Relaxed structures: Cd2SnO4

Films of Cd2SnO4 with (010) faces were cut to different thicknesses. Each has the bulk's composition, and bare surfaces. The in-plane lattice was held at the bulk's, and all atoms relaxed.

The (010) surface of Cd2SnO4 (Pbam), 5.0 Å film, relaxed in PBEsol (GPAW):
7
Lattice="3.1953 0 0 0 5.5651 0 0 0 16.8428" pbc="T T F"
O 0 3.861 6.677
Cd 1.598 5.223 6.881
O 1.598 1.583 7.747
Sn 0 2.783 8.421
O 1.598 3.982 9.096
Cd 1.598 0.343 9.961
O 0 1.704 10.166

The (010) surface of Cd2SnO4 (Pbam), 10.0 Å film, relaxed in PBEsol (GPAW):
14
Lattice="3.1953 0 0 0 5.5651 0 0 0 21.8193" pbc="T T F"
O 0 3.868 6.614
Cd 1.598 5.224 6.919
O 1.598 1.572 7.757
Sn 0 2.776 8.331
O 1.598 3.981 9.048
O 0 1.826 10.173
Cd 1.598 0.231 10.34
Cd 1.598 3.013 11.479
O 0 4.609 11.646
O 1.598 1.199 12.771
Sn 0 5.559 13.489
O 1.598 4.355 14.063
Cd 1.598 2.441 14.9
O 0 1.085 15.205

The (010) surface of Cd2SnO4 (Pbam), 14.9 Å film, relaxed in PBEsol (GPAW):
21
Lattice="3.1953 0 0 0 5.5651 0 0 0 26.7959" pbc="T T F"
O 0 3.854 6.606
Cd 1.598 5.224 6.906
O 1.598 1.549 7.845
Sn 0 2.81 8.362
O 1.598 4.025 9.011
Cd 1.598 0.307 10.248
O 0 1.919 10.236
O 0 4.723 11.529
Cd 1.598 3.074 11.582
O 1.598 1.287 12.916
Sn 0 0 13.398
O 1.598 4.278 13.88
Cd 1.598 2.491 15.214
O 0 0.843 15.267
Cd 1.598 5.259 16.548
O 0 3.646 16.56
O 1.598 1.54 17.785
Sn 0 2.755 18.434
O 1.598 4.017 18.951
Cd 1.598 0.341 19.89
O 0 1.711 20.19
